Relaxed structures: K4Ru2OCl10

In K4Ru2OCl10, one Cl atom in 20 (1-fold site) was replaced by Se or Te. All runs used one cell of 34 atoms, in which the atoms and the lattice relaxed.

K4Ru2OCl10 (I4/mmm), relaxed in HSE06:
{"group": "I4/mmm", "cell": {"a": 7.263, "c": 17.211}, "sites": [["Cl", "4e", 0, 0, 0.2373], ["Cl", "16m", 0.2302, 0.2302, 0.1111], ["K", "4c", 0, 0.5, 0], ["K", "4d", 0, 0.5, 0.25], ["O", "2a", 0, 0, 0], ["Ru", "4e", 0, 0, 0.1023]]}

K4Ru2OCl10 (I4/mmm), relaxed in r2SCAN:
{"group": "I4/mmm", "cell": {"a": 7.167, "c": 16.999}, "sites": [["Cl", "4e", 0, 0, 0.2416], ["Cl", "16m", 0.2347, 0.2347, 0.113], ["K", "4c", 0, 0.5, 0], ["K", "4d", 0, 0.5, 0.25], ["O", "2a", 0, 0, 0], ["Ru", "4e", 0, 0, 0.1049]]}

Se substituting for Cl (1-fold site) in K4Ru2OCl10 (I4/mmm), 1 in 20, spin-polarized, relaxed in HSE06:
34
Lattice="-3.6868 -3.6868 8.6415 3.6868 3.6868 8.6415 -7.1801 7.1801 0" pbc="T T T"
Ru 0 0 1.771
Cl -1.67 1.67 1.882
Cl -5.51 5.51 1.882
Cl 0 0 4.117
K -3.453 0.11 4.31
K -0.11 3.453 4.31
K -7.07 3.727 4.31
K -3.727 7.07 4.31
Cl -3.59 3.59 4.486
Cl -2.013 -2.013 6.675
Cl -5.262 1.918 6.712
Cl -1.915 1.915 6.738
Cl 2.013 2.013 6.675
Cl -5.265 5.265 6.738
Cl -1.918 5.262 6.712
Ru -3.59 3.59 6.856
K -3.635 -0.013 8.641
K -7.193 3.545 8.641
K 0.013 3.635 8.641
K -3.545 7.193 8.641
O -3.59 3.59 8.656
Cl -2.017 -2.017 10.546
Cl 2.017 2.017 10.546
Cl -5.277 1.903 10.57
Ru -3.59 3.59 10.573
Cl -1.903 5.277 10.57
Cl -1.914 1.914 10.673
Cl -5.266 5.266 10.673
Se -3.59 3.59 12.912
Cl 0 0 13.11
Cl -1.673 1.673 15.324
Cl -5.507 5.507 15.324
Ru 0 0 15.405
O 0 0 17.24

Se substituting for Cl (1-fold site) in K4Ru2OCl10 (I4/mmm), 1 in 20, spin-polarized, relaxed in r2SCAN:
34
Lattice="-3.6452 -3.6452 8.4737 3.6452 3.6452 8.4737 -7.1003 7.1003 0" pbc="T T T"
Ru 0 0 1.753
Cl -1.679 1.679 1.859
Cl -5.421 5.421 1.859
Cl 0 0 4.096
K -3.443 0.083 4.215
K -0.083 3.443 4.215
K -7.018 3.657 4.215
K -3.657 7.018 4.215
Cl -3.55 3.55 4.354
Cl -1.961 -1.961 6.503
Cl 1.961 1.961 6.503
Cl -5.233 1.868 6.574
Cl -1.868 1.868 6.593
Cl -5.232 5.232 6.593
Cl -1.868 5.233 6.574
Ru -3.55 3.55 6.721
K -3.593 -0.008 8.479
K -7.108 3.507 8.479
O -3.55 3.55 8.534
K 0.008 3.593 8.479
K -3.507 7.108 8.479
Cl -1.966 -1.966 10.364
Cl -5.251 1.849 10.431
Cl 1.966 1.966 10.364
Cl -1.849 5.251 10.431
Cl -1.856 1.856 10.451
Ru -3.55 3.55 10.45
Cl -5.245 5.245 10.451
Se -3.55 3.55 12.746
Cl 0 0 12.766
Cl -1.686 1.686 14.973
Cl -5.414 5.414 14.973
Ru 0 0 15.06
O 0 0 16.887

Te substituting for Cl (1-fold site) in K4Ru2OCl10 (I4/mmm), 1 in 20, spin-polarized, relaxed in HSE06:
34
Lattice="-3.7252 -3.7252 8.737 3.7252 3.7252 8.737 -7.1513 7.1513 0" pbc="T T T"
Ru 0 0 1.778
Cl -1.67 1.67 1.889
Cl -5.482 5.482 1.889
Cl 0 0 4.136
K -3.402 0.142 4.342
K -0.142 3.402 4.342
K -7.009 3.749 4.342
K -3.749 7.009 4.342
Cl -3.576 3.576 4.532
Cl -2.05 -2.05 6.77
Cl -5.246 1.905 6.783
Cl -1.898 1.898 6.804
Cl 2.05 2.05 6.77
Cl -1.905 5.246 6.783
Cl -5.253 5.253 6.804
Ru -3.576 3.576 6.92
K -3.636 -0.029 8.731
K -7.18 3.516 8.731
O -3.576 3.576 8.712
K 0.029 3.636 8.731
K -3.516 7.18 8.731
Cl -5.265 1.887 10.648
Ru -3.576 3.576 10.643
Cl -1.887 5.265 10.648
Cl -2.055 -2.055 10.656
Cl 2.055 2.055 10.656
Cl -1.904 1.904 10.778
Cl -5.248 5.248 10.778
Te -3.576 3.576 13.2
Cl 0 0 13.31
Cl -1.671 1.671 15.547
Cl -5.48 5.48 15.547
Ru 0 0 15.602
O 0 0 17.441

Te substituting for Cl (1-fold site) in K4Ru2OCl10 (I4/mmm), 1 in 20, spin-polarized, relaxed in r2SCAN:
34
Lattice="-3.6794 -3.6794 8.5712 3.6794 3.6794 8.5712 -7.0891 7.0891 0" pbc="T T T"
Ru 0 0 1.757
Cl -1.679 1.679 1.861
Cl -5.41 5.41 1.861
Cl 0 0 4.114
K -3.381 0.116 4.249
K -0.116 3.381 4.249
K -6.973 3.708 4.249
K -3.708 6.973 4.249
Cl -3.545 3.545 4.398
Cl -1.994 -1.994 6.596
Cl -5.224 1.865 6.648
Cl 1.994 1.994 6.596
Cl -1.865 5.224 6.648
Cl -1.858 1.858 6.661
Cl -5.231 5.231 6.661
Ru -3.545 3.545 6.783
K -3.592 -0.013 8.575
K -7.102 3.497 8.575
O -3.545 3.545 8.588
K 0.013 3.592 8.575
K -3.497 7.102 8.575
Cl -2 -2 10.476
Cl -5.249 1.84 10.501
Cl 2 2 10.476
Ru -3.545 3.545 10.501
Cl -1.84 5.249 10.501
Cl -1.854 1.854 10.589
Cl -5.235 5.235 10.589
Cl 0 0 12.966
Te -3.545 3.545 13.035
Cl -1.684 1.684 15.201
Cl -5.405 5.405 15.201
Ru 0 0 15.26
O 0 0 17.088
